Relaxed structures: FeCo3

One point defect at a time was put into FeCo3: Fe vacancy; Co vacancy (next to 9 Co and 5 Fe). The perfect cell has 32 atoms. Its lattice was held, and the atoms relaxed.

FeCo3 (P4/nmm), spin-polarized, relaxed in r2SCAN:
{"group": "P4/nmm", "origin": 2, "cell": {"a": 2.813, "c": 11.299}, "sites": [["Co", "2c", 0.25, 0.25, 0.44], ["Co", "2c", 0.25, 0.25, 0.6862], ["Co", "2c", 0.25, 0.25, 0.9364], ["Fe", "2c", 0.25, 0.25, 0.188]]}

FeCo3 (P4/nmm), spin-polarized, relaxed in PBEsol:
{"group": "P4/nmm", "origin": 2, "cell": {"a": 2.776, "c": 11.197}, "sites": [["Co", "2c", 0.25, 0.25, 0.4391], ["Co", "2c", 0.25, 0.25, 0.6884], ["Co", "2c", 0.25, 0.25, 0.9349], ["Fe", "2c", 0.25, 0.25, 0.188]]}

FeCo3 (P4/nmm), spin-polarized, relaxed in r2SCAN+rVV10:
{"group": "P4/nmm", "origin": 2, "cell": {"a": 2.803, "c": 11.265}, "sites": [["Co", "2c", 0.25, 0.25, 0.4399], ["Co", "2c", 0.25, 0.25, 0.6862], ["Co", "2c", 0.25, 0.25, 0.9364], ["Fe", "2c", 0.25, 0.25, 0.1879]]}

A neutral Fe vacancy in FeCo3 (P4/nmm), 32-atom cell, spin-polarized, relaxed in r2SCAN:
{"group": "I4mm", "cell": {"a": 5.626, "c": 22.598}, "sites": [["Co", "2a", 0, 0, 0.2183], ["Co", "2a", 0, 0, 0.3438], ["Co", "2a", 0, 0, 0.4715], ["Co", "2a", 0, 0, 0.7168], ["Co", "2a", 0, 0, 0.8433], ["Co", "2a", 0, 0, 0.9701], ["Co", "4b", 0, 0.5, 0.2184], ["Co", "4b", 0, 0.5, 0.3431], ["Co", "4b", 0, 0.5, 0.4695], ["Co", "8c", 0.2479, 0.2479, 0.0325], ["Co", "8c", 0.2479, 0.2479, 0.1563], ["Co", "8c", 0.2497, 0.2497, 0.7795], ["Fe", "2a", 0, 0, 0.594], ["Fe", "4b", 0, 0.5, 0.094], ["Fe", "8c", 0.2498, 0.2498, 0.4063]]}

A neutral Fe vacancy in FeCo3 (P4/nmm), 32-atom cell, spin-polarized, relaxed in PBEsol:
{"group": "I4mm", "cell": {"a": 5.553, "c": 22.394}, "sites": [["Co", "2a", 0, 0, 0.2245], ["Co", "2a", 0, 0, 0.3388], ["Co", "2a", 0, 0, 0.4748], ["Co", "2a", 0, 0, 0.7074], ["Co", "2a", 0, 0, 0.8488], ["Co", "2a", 0, 0, 0.9677], ["Co", "4b", 0, 0.5, 0.2177], ["Co", "4b", 0, 0.5, 0.3437], ["Co", "4b", 0, 0.5, 0.4695], ["Co", "8c", 0.232, 0.232, 0.7793], ["Co", "8c", 0.2352, 0.2352, 0.1539], ["Co", "8c", 0.2389, 0.2389, 0.0348], ["Fe", "2a", 0, 0, 0.5938], ["Fe", "4b", 0, 0.5, 0.0944], ["Fe", "8c", 0.2451, 0.2451, 0.4068]]}

A neutral Fe vacancy in FeCo3 (P4/nmm), 32-atom cell, spin-polarized, relaxed in r2SCAN+rVV10:
{"group": "I4mm", "cell": {"a": 5.606, "c": 22.529}, "sites": [["Co", "2a", 0, 0, 0.2183], ["Co", "2a", 0, 0, 0.3437], ["Co", "2a", 0, 0, 0.4715], ["Co", "2a", 0, 0, 0.7167], ["Co", "2a", 0, 0, 0.8434], ["Co", "2a", 0, 0, 0.9701], ["Co", "4b", 0, 0.5, 0.2184], ["Co", "4b", 0, 0.5, 0.3431], ["Co", "4b", 0, 0.5, 0.4695], ["Co", "8c", 0.2474, 0.2474, 0.0326], ["Co", "8c", 0.2475, 0.2475, 0.1561], ["Co", "8c", 0.2495, 0.2495, 0.7795], ["Fe", "2a", 0, 0, 0.594], ["Fe", "4b", 0, 0.5, 0.094], ["Fe", "8c", 0.2497, 0.2497, 0.4064]]}

A neutral Co vacancy (next to 9 Co and 5 Fe) in FeCo3 (P4/nmm), 32-atom cell, spin-polarized, relaxed in r2SCAN (doubtful: the result may have an error that comes from the set-up or the analysis):
{"group": "I4mm", "cell": {"a": 5.626, "c": 22.598}, "sites": [["Co", "2a", 0, 0, 0.2199], ["Co", "2a", 0, 0, 0.3426], ["Co", "2a", 0, 0, 0.7197], ["Co", "2a", 0, 0, 0.8451], ["Co", "2a", 0, 0, 0.9682], ["Co", "4b", 0, 0.5, 0.2199], ["Co", "4b", 0, 0.5, 0.344], ["Co", "4b", 0, 0.5, 0.4694], ["Co", "8c", 0.248, 0.248, 0.5302], ["Co", "8c", 0.2489, 0.2489, 0.7806], ["Co", "8c", 0.2495, 0.2495, 0.1564], ["Fe", "2a", 0, 0, 0.0918], ["Fe", "2a", 0, 0, 0.593], ["Fe", "4b", 0, 0.5, 0.093], ["Fe", "8c", 0.2444, 0.2444, 0.4076]]}

A neutral Co vacancy (next to 9 Co and 5 Fe) in FeCo3 (P4/nmm), 32-atom cell, spin-polarized, relaxed in PBEsol (doubtful: the result may have an error that comes from the set-up or the analysis):
{"group": "I4mm", "cell": {"a": 5.553, "c": 22.394}, "sites": [["Co", "2a", 0, 0, 0.224], ["Co", "2a", 0, 0, 0.3402], ["Co", "2a", 0, 0, 0.7138], ["Co", "2a", 0, 0, 0.8518], ["Co", "2a", 0, 0, 0.9682], ["Co", "4b", 0, 0.5, 0.2198], ["Co", "4b", 0, 0.5, 0.3452], ["Co", "4b", 0, 0.5, 0.4682], ["Co", "8c", 0.2345, 0.2345, 0.7814], ["Co", "8c", 0.2416, 0.2416, 0.5302], ["Co", "8c", 0.2432, 0.2432, 0.1551], ["Fe", "2a", 0, 0, 0.0878], ["Fe", "2a", 0, 0, 0.5952], ["Fe", "4b", 0, 0.5, 0.0928], ["Fe", "8c", 0.2401, 0.2401, 0.4083]]}

A neutral Co vacancy (next to 9 Co and 5 Fe) in FeCo3 (P4/nmm), 32-atom cell, spin-polarized, relaxed in r2SCAN+rVV10 (doubtful: the result may have an error that comes from the set-up or the analysis):
{"group": "I4mm", "cell": {"a": 5.606, "c": 22.529}, "sites": [["Co", "2a", 0, 0, 0.2199], ["Co", "2a", 0, 0, 0.3426], ["Co", "2a", 0, 0, 0.7196], ["Co", "2a", 0, 0, 0.8452], ["Co", "2a", 0, 0, 0.9683], ["Co", "4b", 0, 0.5, 0.2198], ["Co", "4b", 0, 0.5, 0.3441], ["Co", "4b", 0, 0.5, 0.4694], ["Co", "8c", 0.2476, 0.2476, 0.5302], ["Co", "8c", 0.2487, 0.2487, 0.7807], ["Co", "8c", 0.2495, 0.2495, 0.1564], ["Fe", "2a", 0, 0, 0.0916], ["Fe", "2a", 0, 0, 0.5931], ["Fe", "4b", 0, 0.5, 0.093], ["Fe", "8c", 0.2442, 0.2442, 0.4077]]}
